Relaxed structures: La2MnNiO6

In La2MnNiO6, every Mn atom was replaced by Ti, V, Fe or Ga. Each began in the structure of La2MnNiO6, and the atoms and the lattice relaxed within its symmetry.

La2MnNiO6 (R-3), spin-polarized, relaxed in r2SCAN (VASP):
{"group": "R-3", "cell": {"a": 5.507, "c": 13.189}, "sites": [["La", "6c", 0, 0, 0.2499], ["Mn", "3b", 0, 0, 0.5], ["Ni", "3a", 0, 0, 0], ["O", "18f", 0.0113, 0.4468, 0.2484]]}

La2TiNiO6 (R-3), spin-polarized, relaxed in r2SCAN (VASP):
{"group": "R-3", "cell": {"a": 5.587, "c": 13.359}, "sites": [["La", "6c", 0, 0, 0.2491], ["Ni", "3a", 0, 0, 0], ["O", "18f", 0.0096, 0.4344, 0.249], ["Ti", "3b", 0, 0, 0.5]]}

La2GaNiO6 (R-3), spin-polarized, unstable to distortion according to a learned potential, relaxed in r2SCAN (VASP):
{"group": "R-3", "cell": {"a": 5.507, "c": 13.211}, "sites": [["Ga", "3b", 0, 0, 0.5], ["La", "6c", 0, 0, 0.2494], ["Ni", "3a", 0, 0, 0], ["O", "18f", 0.0018, 0.5581, 0.7499]]}
